Relaxed structures: Pb3Zr2O7

In Pb3Zr2O7, every Zr atom was replaced by Ti, Sn or Hf. Each began in the structure of Pb3Zr2O7, and the atoms and the lattice relaxed within its symmetry.

Pb3Ti2O7 (I4/mmm), held on the lattice of Pb3Zr2O7, relaxed in PBEsol (VASP):
{"group": "I4/mmm", "cell": {"a": 4.139, "c": 20.931}, "sites": [["O", "2b", 0, 0, 0.5], ["O", "4e", 0, 0, 0.3154], ["O", "8g", 0, 0.5, 0.0944], ["Pb", "2a", 0, 0, 0], ["Pb", "4e", 0, 0, 0.1757], ["Ti", "4e", 0, 0, 0.4041]]}
